NaFeSe2O8 (C2/m)

The starting structure is Materials Project mp-561519.

VASP relaxed the atoms and the lattice in PBE+U, with PBE PAW potentials (O, Na_pv, Fe_pv, Se), a 520 eV cutoff, Gaussian smearing of 0.05 eV, U = 5.3 eV on Fe d and 5×5×3 k-points along the computed cell's own vectors. r2SCAN was run once at that geometry, with no U, from the same starting spins. The spins are collinear and spin–orbit coupling is left out, so no moment has an orbital part. An atom's moment is the part within a sphere round it, so the atoms' moments needn't add up to the cell's. In a test, such moments on V to Ni lay typically 0.2 to 0.4 μB from measured ordered moments. In a test, a search of spin orders like the one below ended with antiparallel spins for three in four known antiferromagnets, and with parallel ones for seven in eight ferromagnets.

Computing times, on virtual CPUs of a shared Intel Xeon server
Method | k-points | Work | Runs | Total CPU time
PBE+U (VASP) | 5×5×3 | 1 cell of 12 atoms, relaxed | 7 | 2.1 h
r2SCAN (VASP) | 5×5×3 | 1 cell of 12 atoms, fixed geometry | 1 | 15 min
A total includes any relaxation, mostly from another method's geometry, and further runs for band edges, spin states, other properties or references, whose cells and meshes can differ.

The PBE+U formation energy is against the pure elements, each relaxed by the same method but with no U on Fe. It includes the fitted corrections of Wang et al. (2021) that the Materials Project uses: −0.687 eV for each O and −2.256 eV for each Fe. In a test on known compounds, such values lay typically 0.05 eV per atom from measured enthalpies, and over 0.18 in one case of ten. It doesn't show whether the crystal is stable against other compounds.

The crystal is monoclinic (C2/m). Its 12-atom cell in fractional coordinates:
a, b, c = 5.048, 5.048, 7.375 Å; α, β, γ = 90.61°, 90.61°, 66.23°
O 0.276 0.276 0.4205
O 0.724 0.724 0.5795
O 0.7672 0.7672 0.9588
O 0.2328 0.2328 0.0412
O 0.2772 0.7726 0.7971
O 0.7228 0.2274 0.2029
O 0.7726 0.2772 0.7971
O 0.2274 0.7228 0.2029
Na 0 0 0.5
Fe 0 0 0
Se 0.3571 0.3571 0.2207
Se 0.6429 0.6429 0.7793

Spin moments in μB, in the same order of atoms:
PBE+U: 0.02 0.02 0.07 0.07 0.08 0.08 0.08 0.08 0.00 4.33 0.02 0.02
r2SCAN: 0.03 0.03 0.09 0.09 0.10 0.10 0.10 0.10 0.00 4.17 0.02 0.02

Net spin moment of the 12-atom cell: PBE+U gives 5.00 μB, r2SCAN gives 5.00 μB
Formation energy: PBE+U gives −1.428 eV/atom
Volume: PBE+U gives 14.33 Å³ per atom

In PBE+U the state given has parallel spins, and a gap at the computed k-points. Its spins started with sizes of 5 μB on Fe. The crystal was first relaxed from a start with parallel spins, and two other patterns of signs were then tried at that geometry. The first state is the one given. The nearest other had antiparallel spins that cancel, and lay within 1 meV per atom of Fe of it, above or below. So small a difference leaves the true order open. The relaxation kept the symmetry of the atoms and their starting spins. Any distortions of under 0.02 Å were then averaged out.